Relaxed structures: Si3N4

The amount of C in Si3N4 was varied, by putting it in place of one N atom in cells of 28 and 14 atoms. In each cell the atoms and the lattice relaxed.

C substituting for N in Si3N4 (I-43d), 12.5% C, relaxed in PBE (GPAW):
{"group": "R3", "cell": {"a": 9.389, "c": 5.538}, "sites": [["C", "3a", 0, 0, 0.0623], ["N", "3a", 0, 0, 0.5613], ["N", "9b", 0.0176, 0.477, 0.9801], ["N", "9b", 0.0205, 0.5435, 0.4768], ["Si", "9b", 0.0419, 0.8299, 0.083], ["Si", "9b", 0.0421, 0.2107, 0.5854]]}
